Relaxed structures: C7H8N4Te

In C7H8N4Te, every N atom was replaced by P or As. Each began in the structure of C7H8N4Te, and the atoms and the lattice relaxed within its symmetry.

C7H8P4Te (P21), relaxed in rVV10:
{"group": "P2_1", "cell": {"a": 5.015, "b": 6.806, "c": 15.892, "beta": 96.93}, "sites": [["C", "2a", 0.0412, 0.6978, 0.3682], ["C", "2a", 0.0681, 0.4858, 0.9757], ["C", "2a", 0.0821, 0.4531, 0.7455], ["C", "2a", 0.1156, 0.2644, 0.7072], ["C", "2a", 0.2192, 0.6213, 0.9211], ["C", "2a", 0.3162, 0.1395, 0.7527], ["C", "2a", 0.3769, 0.0377, 0.3627], ["H", "2a", 0.018, 0.069, 0.9748], ["H", "2a", 0.0925, 0.7435, 0.8941], ["H", "2a", 0.0942, 0.9077, 0.0631], ["H", "2a", 0.2044, 0.3754, 0.0076], ["H", "2a", 0.357, 0.9965, 0.7256], ["H", "2a", 0.3939, 0.6888, 0.9588], ["H", "2a", 0.4413, 0.6204, 0.615], ["H", "2a", 0.4998, 0.7384, 0.4623], ["P", "2a", 0.1678, 0.1356, 0.2784], ["P", "2a", 0.2786, 0.8509, 0.4249], ["P", "2a", 0.3492, 0.5062, 0.8279], ["P", "2a", 0.4991, 0.2078, 0.8465], ["Te", "2a", 0.0016, 0.4229, 0.4282]]}
